Relaxed structures: Al2SSe2

A uniaxial stress strained Al2SSe2 along [001]. Positive strain is tensile. Indices refer to the conventional cell of the ordered crystal (Cc). The atoms and the rest of the lattice relaxed, so that the only stress is the imposed one.

Al2SSe2 (Cc), relaxed in HSE06 (VASP):
{"group": "Cc", "cell": {"a": 11.686, "b": 6.646, "c": 7.351, "beta": 121.2}, "sites": [["Al", "4a", 0.1563, 0.3961, 0.4939], ["Al", "4a", 0.4998, 0.4376, 0.5034], ["S", "4a", 0.1908, 0.0901, 0.6187], ["Se", "4a", 0.026, 0.4147, 0.1086], ["Se", "4a", 0.3595, 0.4099, 0.1178]]}

Al2SSe2 (Cc), -1% uniaxial strain along [001], relaxed in HSE06 (VASP):
{"group": "Cc", "cell": {"a": 11.661, "b": 6.661, "c": 7.277, "beta": 120.75}, "sites": [["Al", "4a", 0.0001, 0.0628, 0.003], ["Al", "4a", 0.1567, 0.3955, 0.4948], ["S", "4a", 0.1908, 0.0899, 0.6195], ["Se", "4a", 0.0256, 0.4144, 0.1086], ["Se", "4a", 0.3591, 0.4096, 0.1165]]}

Al2SSe2 (Cc), -1% uniaxial strain along [001], relaxed in PBEsol (VASP):
{"group": "Cc", "cell": {"a": 11.481, "b": 6.593, "c": 7.223, "beta": 120.75}, "sites": [["Al", "4a", 0.0012, 0.0646, 0.0042], ["Al", "4a", 0.157, 0.3956, 0.4968], ["S", "4a", 0.1974, 0.0843, 0.6201], ["Se", "4a", 0.0186, 0.4202, 0.1077], ["Se", "4a", 0.3581, 0.3976, 0.1135]]}

Al2SSe2 (Cc), -1% uniaxial strain along [001], relaxed in r2SCAN (VASP):
{"group": "Cc", "cell": {"a": 11.618, "b": 6.652, "c": 7.281, "beta": 120.75}, "sites": [["Al", "4a", 0.0003, 0.0638, 0.0027], ["Al", "4a", 0.1565, 0.3954, 0.4951], ["S", "4a", 0.1918, 0.089, 0.6194], ["Se", "4a", 0.0246, 0.4154, 0.1089], ["Se", "4a", 0.3591, 0.4084, 0.1163]]}

Al2SSe2 (Cc), -0.5% uniaxial strain along [001], relaxed in HSE06 (VASP):
{"group": "Cc", "cell": {"a": 11.674, "b": 6.653, "c": 7.314, "beta": 120.98}, "sites": [["Al", "4a", 0.1565, 0.3958, 0.4943], ["Al", "4a", 0.4999, 0.4374, 0.5032], ["S", "4a", 0.1908, 0.09, 0.6191], ["Se", "4a", 0.0258, 0.4146, 0.1086], ["Se", "4a", 0.3593, 0.4098, 0.1172]]}

Al2SSe2 (Cc), -0.5% uniaxial strain along [001], relaxed in PBEsol (VASP):
{"group": "Cc", "cell": {"a": 11.494, "b": 6.586, "c": 7.26, "beta": 120.99}, "sites": [["Al", "4a", 0.001, 0.0644, 0.0044], ["Al", "4a", 0.1568, 0.3959, 0.4963], ["S", "4a", 0.1974, 0.0845, 0.6198], ["Se", "4a", 0.0187, 0.4203, 0.1076], ["Se", "4a", 0.3584, 0.3978, 0.1142]]}

Al2SSe2 (Cc), -0.5% uniaxial strain along [001], relaxed in r2SCAN (VASP):
{"group": "Cc", "cell": {"a": 11.631, "b": 6.645, "c": 7.318, "beta": 120.98}, "sites": [["Al", "4a", 0.0001, 0.0635, 0.0029], ["Al", "4a", 0.1563, 0.3957, 0.4947], ["S", "4a", 0.1918, 0.0891, 0.619], ["Se", "4a", 0.0247, 0.4156, 0.1089], ["Se", "4a", 0.3594, 0.4086, 0.1169]]}

Al2SSe2 (Cc), +0.5% uniaxial strain along [001], relaxed in HSE06 (VASP):
{"group": "Cc", "cell": {"a": 11.699, "b": 6.64, "c": 7.388, "beta": 121.42}, "sites": [["Al", "4a", 0.1561, 0.3964, 0.4935], ["Al", "4a", 0.4995, 0.4379, 0.5035], ["S", "4a", 0.1907, 0.0903, 0.6184], ["Se", "4a", 0.0262, 0.4148, 0.1087], ["Se", "4a", 0.3598, 0.4101, 0.1184]]}

Al2SSe2 (Cc), +0.5% uniaxial strain along [001], relaxed in PBEsol (VASP):
{"group": "Cc", "cell": {"a": 11.518, "b": 6.574, "c": 7.333, "beta": 121.45}, "sites": [["Al", "4a", 0.0006, 0.0638, 0.0048], ["Al", "4a", 0.1563, 0.3966, 0.4953], ["S", "4a", 0.1974, 0.0849, 0.6194], ["Se", "4a", 0.0191, 0.4205, 0.1073], ["Se", "4a", 0.3589, 0.3981, 0.1155]]}

Al2SSe2 (Cc), +0.5% uniaxial strain along [001], relaxed in r2SCAN (VASP):
{"group": "Cc", "cell": {"a": 11.655, "b": 6.631, "c": 7.392, "beta": 121.44}, "sites": [["Al", "4a", 0.1559, 0.3964, 0.4938], ["Al", "4a", 0.4997, 0.437, 0.5033], ["S", "4a", 0.1918, 0.0895, 0.6184], ["Se", "4a", 0.0251, 0.4158, 0.1089], ["Se", "4a", 0.3598, 0.4088, 0.1181]]}

Al2SSe2 (Cc), +1% uniaxial strain along [001], relaxed in HSE06 (VASP):
{"group": "Cc", "cell": {"a": 11.71, "b": 6.633, "c": 7.424, "beta": 121.64}, "sites": [["Al", "4a", 0.1559, 0.3968, 0.493], ["Al", "4a", 0.4993, 0.4381, 0.5037], ["S", "4a", 0.1907, 0.0905, 0.618], ["Se", "4a", 0.0264, 0.4149, 0.1087], ["Se", "4a", 0.36, 0.4102, 0.1189]]}

Al2SSe2 (Cc), +1% uniaxial strain along [001], relaxed in PBEsol (VASP):
{"group": "Cc", "cell": {"a": 11.53, "b": 6.568, "c": 7.369, "beta": 121.69}, "sites": [["Al", "4a", 0.0004, 0.0635, 0.005], ["Al", "4a", 0.1561, 0.397, 0.4948], ["S", "4a", 0.1974, 0.0852, 0.6193], ["Se", "4a", 0.0192, 0.4206, 0.1072], ["Se", "4a", 0.3591, 0.3982, 0.1161]]}

Al2SSe2 (Cc), +1% uniaxial strain along [001], relaxed in r2SCAN (VASP):
{"group": "Cc", "cell": {"a": 11.665, "b": 6.626, "c": 7.429, "beta": 121.67}, "sites": [["Al", "4a", 0.1556, 0.3969, 0.4933], ["Al", "4a", 0.4995, 0.4373, 0.5035], ["S", "4a", 0.1918, 0.0898, 0.6181], ["Se", "4a", 0.0252, 0.4158, 0.1088], ["Se", "4a", 0.3601, 0.4088, 0.1187]]}

Al2SSe2 (Cc), +1% uniaxial strain along [001], other dimensions held, relaxed in HSE06 (VASP):
{"group": "Cc", "cell": {"a": 11.719, "b": 6.647, "c": 7.424, "beta": 121.46}, "sites": [["Al", "4a", 0.1559, 0.3967, 0.4929], ["Al", "4a", 0.4993, 0.4383, 0.5034], ["S", "4a", 0.1901, 0.091, 0.6178], ["Se", "4a", 0.0269, 0.4142, 0.1091], ["Se", "4a", 0.36, 0.411, 0.1192]]}

Al2SSe2 (Cc), +1% uniaxial strain along [001], other dimensions held, relaxed in PBEsol (VASP):
{"group": "Cc", "cell": {"a": 11.537, "b": 6.58, "c": 7.369, "beta": 121.47}, "sites": [["Al", "4a", 0.0004, 0.0634, 0.0046], ["Al", "4a", 0.1561, 0.3968, 0.4947], ["S", "4a", 0.1969, 0.0856, 0.619], ["Se", "4a", 0.0198, 0.42, 0.1077], ["Se", "4a", 0.3592, 0.3989, 0.1164]]}

Al2SSe2 (Cc), +1% uniaxial strain along [001], other dimensions held, relaxed in r2SCAN (VASP):
{"group": "Cc", "cell": {"a": 11.674, "b": 6.638, "c": 7.429, "beta": 121.47}, "sites": [["Al", "4a", 0.1557, 0.3967, 0.4933], ["Al", "4a", 0.4995, 0.4374, 0.5032], ["S", "4a", 0.1912, 0.0902, 0.6177], ["Se", "4a", 0.0258, 0.4152, 0.1093], ["Se", "4a", 0.3601, 0.4096, 0.1189]]}
